Sc2In3N5 (Imm2)

This crystal was built from Sc2Al3N5 (Imm2; itself made from AlN by substitution) by replacing Al by In.

Our DFT code relaxed the cell in r2SCAN, with our DFT code's soft PAW datasets, plane waves to 500 eV, Gaussian smearing of 0.02 eV. That geometry also served for the hybrid HSE06 (our DFT code).

Computing times, on virtual CPUs of a shared AMD EPYC server
Method | k-points | One run
r2SCAN (our DFT code) | 8×8×8 | 2.7 min on 1 CPU
MS-B86bl (VASP) | 8×8×8 | not given
r2SCAN+rVV10 (our DFT code) | 8×8×8 | 1.7 min on 1 CPU
HSE06 (our DFT code) | 4×4×4 | 40 s on 2 CPUs
DD-r2SCANH (our DFT code) | 4×4×4 | 87 s on 2 CPUs
One run is the wall time to compute the 10-atom cell from scratch, at fixed geometry with those k-points, plus any analysis of its bands, orbitals and charges, which differs between methods. One run of DD-r2SCANH (our DFT code) leaves out the run for its permittivity.

For the thermal conductivity, force constants were fitted to randomly displaced supercells, with k-meshes of their own, for the phonons' Boltzmann equation with three-phonon, four-phonon and isotope scattering. The crystal is perfect, ordered and at its 0 K volume, and conduction and scattering by electrons are left out. With r2SCAN or PBEsol, half of about 90 measured crystals came within a fifth and nine in ten within a factor of 2, not counting the softest and most anharmonic, for which no value is given. A random alloy can conduct several times less than an ordered one, and tens of times less if its masses differ widely. A learned potential lacks long-range dipole forces, and is typically 10 to 25% from DFT.

The crystal is orthorhombic (Imm2). Its primitive cell in extended XYZ format, in Å:
10
Lattice="-3.5082 0 0 0 0 -4.9486 1.7541 -8.7025 -2.4743" pbc="T T T"
N -1.754 0 -1.257
N 0 -1.798 -3.744
N -1.754 -3.55 -1.188
N 0 -5.153 -3.663
N -1.754 -6.905 -6.218
In 0 0 -4.942
In -1.754 -1.786 -2.472
In 0 -6.916 -4.947
Sc 0 -3.505 -4.961
Sc -1.754 -5.197 -2.486

Band gap (eV): r2SCAN gives 1.31, HSE06 gives 1.93
Formation energy (eV/atom): r2SCAN gives −0.793
Volume per atom (Å³): r2SCAN gives 15.11
Mean lattice thermal conductivity at 300 K (W/(m K)): r2SCAN gives 38.4

In r2SCAN the gap is nearly direct; the valence edge is mainly N p; the conduction edge is mainly N s, In s and Sc s.

At 0 K, r2SCAN finds no imaginary vibration at the zone centre.